Orthorhombic LuGeBi from first principles

LuGeBi was built from YGeBi (Cmcm) by replacing Y by Lu.

The geometry is from PBEsol (VASP, 500 eV cutoff) under symmetry constraints. Values from the hybrid HSE06 (our DFT code), the machine-learned potential SevenNet-l3i5 and r2SCAN-L (VASP) follow a separate relaxation.

Computing times, on virtual CPUs of a shared AMD EPYC server
Method | k-points | One run
PBEsol (VASP) | 8×8×9 | not given
r2SCAN-L (VASP) | 8×8×9 | not given
r2SCAN (our DFT code) | 8×8×9 | 71 s on 1 CPU
HSEsol (our DFT code) | 7×7×7 | 90 s on 16 CPUs
HSE06 (our DFT code) | 7×7×7 | 2.2 min on 16 CPUs
SevenNet-l3i5 | n/a | under 1 s on 1 CPU
One run is the wall time to compute the 6-atom cell from scratch, at fixed geometry with those k-points, plus any analysis of its bands, orbitals and charges, which differs between methods.

HSE06 tends to make a metal's bands too wide and its moments too large, so a GGA is often nearer to measurement. r2SCAN-L is an orbital-free form of r2SCAN, which takes the density's Laplacian in place of the kinetic energy density. The density of states is a broadened average over interpolated bands, and can be 20% or more from the value at the Fermi level itself.

The crystal is orthorhombic (Cmcm). Its primitive cell in extended XYZ format, in Å:
6
Lattice="2.2016 -7.8307 0 2.2016 7.8307 0 0 0 4.1277" pbc="T T T"
Ge 2.202 -0.843 1.032
Ge 2.202 0.843 3.096
Lu 2.202 -6.413 1.032
Lu 2.202 6.413 3.096
Bi 2.202 3.855 1.032
Bi 2.202 -3.855 3.096

Formation energy (eV/atom): PBEsol gives −0.497, HSE06 gives −0.515, SevenNet-l3i5 gives −0.470
Volume per atom (Å³): PBEsol gives 23.72, HSE06 gives 24.57, SevenNet-l3i5 gives 25.09, r2SCAN-L gives 24.66
Bulk modulus (GPa): SevenNet-l3i5 gives 65
Density of states at E_F (states/eV per atom): PBEsol gives 0.39, HSE06 gives 0.35, r2SCAN-L gives 0.38
Shear modulus (GPa): SevenNet-l3i5 gives 19
Debye temperature from elasticity (K): SevenNet-l3i5 gives 158
Highest phonon at Γ (cm⁻¹): SevenNet-l3i5 gives 147

It has no band gap in PBEsol, and the states at the Fermi level are mainly Lu d and Bi p. It has none in HSEsol or HSE06 either.

At 0 K, PBEsol in our DFT code finds no imaginary vibration at the zone centre.